Relaxed structures: AlB3P2Sb2

In AlB3P2Sb2, every Al atom was replaced by Ga or In. Each began in the structure of AlB3P2Sb2, and the atoms and the lattice relaxed within its symmetry.

AlB3P2Sb2 (Cmm2), relaxed in PBEsol (VASP):
{"group": "Cmm2", "cell": {"a": 7.103, "b": 7.311, "c": 5.176}, "sites": [["Al", "2b", 0, 0.5, 0.0519], ["B", "2a", 0, 0, 0.0313], ["B", "4c", 0.25, 0.25, 0.4671], ["P", "4e", 0, 0.2249, 0.2622], ["Sb", "4d", 0.2415, 0, 0.7291]]}

AlB3P2Sb2 (Cmm2), relaxed in LDA (GPAW):
{"group": "Cmm2", "cell": {"a": 7.049, "b": 7.243, "c": 5.126}, "sites": [["Al", "2b", 0, 0.5, 0.0501], ["B", "2a", 0, 0, 0.0296], ["B", "4c", 0.25, 0.25, 0.4685], ["P", "4e", 0, 0.2251, 0.2626], ["Sb", "4d", 0.241, 0, 0.7291]]}

GaB3P2Sb2 (Cmm2), relaxed in r2SCAN (VASP):
{"group": "Cmm2", "cell": {"a": 7.164, "b": 7.277, "c": 5.177}, "sites": [["B", "2a", 0, 0, 0.0328], ["B", "4c", 0.25, 0.25, 0.4692], ["Ga", "2b", 0, 0.5, 0.0395], ["P", "4e", 0, 0.2299, 0.2626], ["Sb", "4d", 0.2387, 0, 0.7321]]}

GaB3P2Sb2 (Cmm2), relaxed in LDA (GPAW):
{"group": "Cmm2", "cell": {"a": 7.055, "b": 7.208, "c": 5.112}, "sites": [["B", "2a", 0, 0, 0.0323], ["B", "4c", 0.25, 0.25, 0.4693], ["Ga", "2b", 0, 0.5, 0.0404], ["P", "4e", 0, 0.2273, 0.2644], ["Sb", "4d", 0.2379, 0, 0.73]]}

InB3P2Sb2 (Cmm2), unstable to distortion according to a learned potential, relaxed in LDA (GPAW):
{"group": "Cmm2", "cell": {"a": 6.417, "b": 7.411, "c": 5.927}, "sites": [["B", "2a", 0, 0, 0.1242], ["B", "4c", 0.25, 0.25, 0.4592], ["In", "2b", 0, 0.5, 0.0414], ["P", "4e", 0, 0.2238, 0.2765], ["Sb", "4d", 0.2251, 0, 0.6814]]}

GaB3P2Sb2 (Cmm2), held on the lattice of AlB3P2Sb2, relaxed in r2SCAN (VASP):
{"group": "Cmm2", "cell": {"a": 7.167, "b": 7.325, "c": 5.196}, "sites": [["B", "2a", 0, 0, 0.0327], ["B", "4c", 0.25, 0.25, 0.4696], ["Ga", "2b", 0, 0.5, 0.0398], ["P", "4e", 0, 0.23, 0.2623], ["Sb", "4d", 0.2388, 0, 0.7318]]}

GaB3P2Sb2 (Cmm2), held on the lattice of AlB3P2Sb2, relaxed in PBEsol (VASP):
{"group": "Cmm2", "cell": {"a": 7.103, "b": 7.311, "c": 5.176}, "sites": [["B", "2a", 0, 0, 0.0338], ["B", "4c", 0.25, 0.25, 0.4682], ["Ga", "2b", 0, 0.5, 0.0438], ["P", "4e", 0, 0.2284, 0.263], ["Sb", "4d", 0.2388, 0, 0.73]]}

GaB3P2Sb2 (Cmm2), held on the lattice of AlB3P2Sb2, relaxed in LDA (GPAW):
{"group": "Cmm2", "cell": {"a": 7.049, "b": 7.244, "c": 5.126}, "sites": [["B", "2a", 0, 0, 0.0325], ["B", "4c", 0.25, 0.25, 0.4695], ["Ga", "2b", 0, 0.5, 0.041], ["P", "4e", 0, 0.2274, 0.2642], ["Sb", "4d", 0.238, 0, 0.7295]]}
